Relaxed structures: ScAgSe2

One point defect at a time was put into ScAgSe2: Sc vacancy; Ag vacancy. The perfect cell has 32 atoms. Its lattice was held, and the atoms relaxed.

ScAgSe2 (P-421m), relaxed in BEEF-vdW (VASP):
{"group": "P-42_1m", "cell": {"a": 6.668, "c": 4.085}, "sites": [["Ag", "2a", 0, 0, 0], ["Sc", "2c", 0, 0.5, 0.8026], ["Se", "4e", 0.1974, 0.6974, 0.2905]]}

ScAgSe2 (P-421m), relaxed in optB88-vdW (SIESTA):
{"group": "P-42_1m", "cell": {"a": 6.588, "c": 4.049}, "sites": [["Ag", "2a", 0, 0, 0], ["Sc", "2c", 0, 0.5, 0.8119], ["Se", "4e", 0.1995, 0.6995, 0.3012]]}

A neutral Sc vacancy in ScAgSe2 (P-421m), 32-atom cell, relaxed in r2SCAN (our DFT code):
{"group": "Imm2", "cell": {"a": 9.313, "b": 9.313, "c": 16.181}, "sites": [["Ag", "8e", 0.2444, 0.2617, 0.4979], ["Ag", "8e", 0.2478, 0.2476, 0.75], ["Sc", "2a", 0, 0, 0.0545], ["Sc", "2a", 0, 0, 0.3113], ["Sc", "2a", 0, 0, 0.5449], ["Sc", "2a", 0, 0, 0.799], ["Sc", "2b", 0, 0.5, 0.2], ["Sc", "2b", 0, 0.5, 0.6914], ["Sc", "2b", 0, 0.5, 0.9463], ["Se", "4c", 0.1971, 0.5, 0.8198], ["Se", "4c", 0.199, 0.5, 0.0666], ["Se", "4c", 0.2038, 0.5, 0.3183], ["Se", "4c", 0.2162, 0.5, 0.5818], ["Se", "4d", 0, 0.1981, 0.4293], ["Se", "4d", 0, 0.1985, 0.9291], ["Se", "4d", 0, 0.2004, 0.1828], ["Se", "4d", 0, 0.2007, 0.676]]}

A neutral Sc vacancy in ScAgSe2 (P-421m), 32-atom cell, relaxed in PBEsol (our DFT code):
{"group": "Imm2", "cell": {"a": 9.047, "b": 9.047, "c": 16.356}, "sites": [["Ag", "8e", 0.2459, 0.2599, 0.4995], ["Ag", "8e", 0.2473, 0.2466, 0.7497], ["Sc", "2a", 0, 0, 0.0485], ["Sc", "2a", 0, 0, 0.3073], ["Sc", "2a", 0, 0, 0.5396], ["Sc", "2a", 0, 0, 0.7952], ["Sc", "2b", 0, 0.5, 0.2039], ["Sc", "2b", 0, 0.5, 0.697], ["Sc", "2b", 0, 0.5, 0.9511], ["Se", "4c", 0.1985, 0.5, 0.8234], ["Se", "4c", 0.2012, 0.5, 0.071], ["Se", "4c", 0.2022, 0.5, 0.3234], ["Se", "4c", 0.2154, 0.5, 0.5837], ["Se", "4d", 0, 0.1999, 0.1789], ["Se", "4d", 0, 0.2004, 0.9252], ["Se", "4d", 0, 0.2016, 0.6721], ["Se", "4d", 0, 0.2035, 0.4257]]}

A neutral Sc vacancy in ScAgSe2 (P-421m), 32-atom cell, relaxed in BEEF-vdW (VASP):
{"group": "Imm2", "cell": {"a": 9.43, "b": 9.43, "c": 16.342}, "sites": [["Ag", "8e", 0.2438, 0.2623, 0.4982], ["Ag", "8e", 0.2474, 0.247, 0.75], ["Sc", "2a", 0, 0, 0.0528], ["Sc", "2a", 0, 0, 0.3099], ["Sc", "2a", 0, 0, 0.5424], ["Sc", "2a", 0, 0, 0.7967], ["Sc", "2b", 0, 0.5, 0.2017], ["Sc", "2b", 0, 0.5, 0.6931], ["Sc", "2b", 0, 0.5, 0.948], ["Se", "4c", 0.196, 0.5, 0.8209], ["Se", "4c", 0.1983, 0.5, 0.0675], ["Se", "4c", 0.2028, 0.5, 0.3199], ["Se", "4c", 0.2179, 0.5, 0.5842], ["Se", "4d", 0, 0.1968, 0.4276], ["Se", "4d", 0, 0.1977, 0.928], ["Se", "4d", 0, 0.2, 0.1818], ["Se", "4d", 0, 0.2, 0.6746]]}

A neutral Sc vacancy in ScAgSe2 (P-421m), 32-atom cell, relaxed in optB88-vdW (SIESTA):
{"group": "Imm2", "cell": {"a": 9.317, "b": 9.317, "c": 16.198}, "sites": [["Ag", "8e", 0.2447, 0.2599, 0.4981], ["Ag", "8e", 0.2478, 0.2456, 0.7507], ["Sc", "2a", 0, 0, 0.05], ["Sc", "2a", 0, 0, 0.3062], ["Sc", "2a", 0, 0, 0.5402], ["Sc", "2a", 0, 0, 0.7948], ["Sc", "2b", 0, 0.5, 0.206], ["Sc", "2b", 0, 0.5, 0.6947], ["Sc", "2b", 0, 0.5, 0.9503], ["Se", "4c", 0.1974, 0.5, 0.823], ["Se", "4c", 0.1998, 0.5, 0.0711], ["Se", "4c", 0.2025, 0.5, 0.3264], ["Se", "4c", 0.2173, 0.5, 0.5846], ["Se", "4d", 0, 0.1996, 0.4244], ["Se", "4d", 0, 0.1999, 0.925], ["Se", "4d", 0, 0.201, 0.6718], ["Se", "4d", 0, 0.2023, 0.1781]]}

A neutral Ag vacancy in ScAgSe2 (P-421m), 32-atom cell, relaxed in r2SCAN (our DFT code):
{"group": "I-4", "cell": {"a": 9.313, "c": 16.181}, "sites": [["Ag", "2b", 0, 0, 0.5], ["Ag", "2c", 0, 0.5, 0.25], ["Ag", "2d", 0, 0.5, 0.75], ["Ag", "4e", 0, 0, 0.2511], ["Ag", "4f", 0, 0.5, 0.5254], ["Sc", "8g", 0.2453, 0.7526, 0.0524], ["Sc", "8g", 0.2469, 0.2471, 0.1934], ["Se", "8g", 0.0507, 0.7654, 0.9321], ["Se", "8g", 0.0507, 0.7437, 0.4322], ["Se", "8g", 0.0528, 0.75, 0.6792], ["Se", "8g", 0.0534, 0.7502, 0.1809]]}

A neutral Ag vacancy in ScAgSe2 (P-421m), 32-atom cell, relaxed in PBEsol (our DFT code):
{"group": "I-4", "cell": {"a": 9.047, "c": 16.356}, "sites": [["Ag", "2b", 0, 0, 0.5], ["Ag", "2c", 0, 0.5, 0.25], ["Ag", "2d", 0, 0.5, 0.75], ["Ag", "4e", 0, 0, 0.2511], ["Ag", "4f", 0, 0.5, 0.516], ["Sc", "8g", 0.245, 0.7524, 0.8017], ["Sc", "8g", 0.2468, 0.7515, 0.0474], ["Se", "8g", 0.0485, 0.7449, 0.4277], ["Se", "8g", 0.0487, 0.7655, 0.9295], ["Se", "8g", 0.05, 0.7497, 0.6754], ["Se", "8g", 0.0528, 0.7504, 0.1772]]}

A neutral Ag vacancy in ScAgSe2 (P-421m), 32-atom cell, relaxed in BEEF-vdW (VASP):
{"group": "I-4", "cell": {"a": 9.43, "c": 16.342}, "sites": [["Ag", "2b", 0, 0, 0.5], ["Ag", "2c", 0, 0.5, 0.25], ["Ag", "2d", 0, 0.5, 0.75], ["Ag", "4e", 0, 0, 0.2515], ["Ag", "4f", 0, 0.5, 0.5276], ["Sc", "8g", 0.2455, 0.7524, 0.0509], ["Sc", "8g", 0.2457, 0.2465, 0.1945], ["Se", "8g", 0.0513, 0.7675, 0.9318], ["Se", "8g", 0.0519, 0.7432, 0.4315], ["Se", "8g", 0.0539, 0.7499, 0.6784], ["Se", "8g", 0.0546, 0.7503, 0.1801]]}

A neutral Ag vacancy in ScAgSe2 (P-421m), 32-atom cell, relaxed in optB88-vdW (SIESTA):
{"group": "I-4", "cell": {"a": 9.317, "c": 16.198}, "sites": [["Ag", "2b", 0, 0, 0.5], ["Ag", "2c", 0, 0.5, 0.25], ["Ag", "2d", 0, 0.5, 0.75], ["Ag", "4e", 0, 0, 0.252], ["Ag", "4f", 0, 0.5, 0.5256], ["Sc", "8g", 0.2453, 0.7517, 0.0484], ["Sc", "8g", 0.2455, 0.7538, 0.8029], ["Se", "8g", 0.0494, 0.7702, 0.9297], ["Se", "8g", 0.0497, 0.7426, 0.4286], ["Se", "8g", 0.051, 0.7495, 0.6751], ["Se", "8g", 0.0539, 0.7504, 0.1779]]}
